Relaxed structures: Hf4Co7Ge6

Biaxial strain was applied to Hf4Co7Ge6 in the (001) plane. Positive strain is tensile. Indices refer to the conventional cell of the ordered crystal (Im-3m). The atoms and the rest of the lattice relaxed, so that the only stress is the imposed one.

Hf4Co7Ge6 (Im-3m), -1.5% biaxial strain in the (001) plane, relaxed in PBE (VASP):
{"group": "I4/mmm", "cell": {"a": 7.721, "c": 7.934}, "sites": [["Co", "2a", 0, 0, 0], ["Co", "4d", 0, 0.5, 0.25], ["Co", "8j", 0, 0.2499, 0.5], ["Ge", "4e", 0, 0, 0.3183], ["Ge", "8i", 0, 0.3166, 0], ["Hf", "8f", 0.25, 0.25, 0.25]]}

Hf4Co7Ge6 (Im-3m), -3% biaxial strain in the (001) plane, relaxed in PBE (VASP):
{"group": "I4/mmm", "cell": {"a": 7.604, "c": 8.038}, "sites": [["Co", "2a", 0, 0, 0], ["Co", "4d", 0, 0.5, 0.25], ["Co", "8j", 0, 0.2498, 0.5], ["Ge", "4e", 0, 0, 0.3193], ["Ge", "8i", 0, 0.3155, 0], ["Hf", "8f", 0.25, 0.25, 0.25]]}

Hf4Co7Ge6 (Im-3m), -4.5% biaxial strain in the (001) plane, relaxed in PBE (VASP):
{"group": "I4/mmm", "cell": {"a": 7.486, "c": 8.15}, "sites": [["Co", "2a", 0, 0, 0], ["Co", "4d", 0, 0.5, 0.25], ["Co", "8j", 0, 0.2497, 0.5], ["Ge", "4e", 0, 0, 0.3206], ["Ge", "8i", 0, 0.3145, 0], ["Hf", "8f", 0.25, 0.25, 0.25]]}

Hf4Co7Ge6 (Im-3m), -4.5% biaxial strain in the (001) plane, other dimensions held, relaxed in PBE (VASP):
{"group": "I4/mmm", "cell": {"a": 7.486, "c": 7.839}, "sites": [["Co", "2a", 0, 0, 0], ["Co", "4d", 0, 0.5, 0.25], ["Co", "8j", 0, 0.2495, 0.5], ["Ge", "4e", 0, 0, 0.3162], ["Ge", "8i", 0, 0.3145, 0], ["Hf", "8f", 0.25, 0.25, 0.25]]}
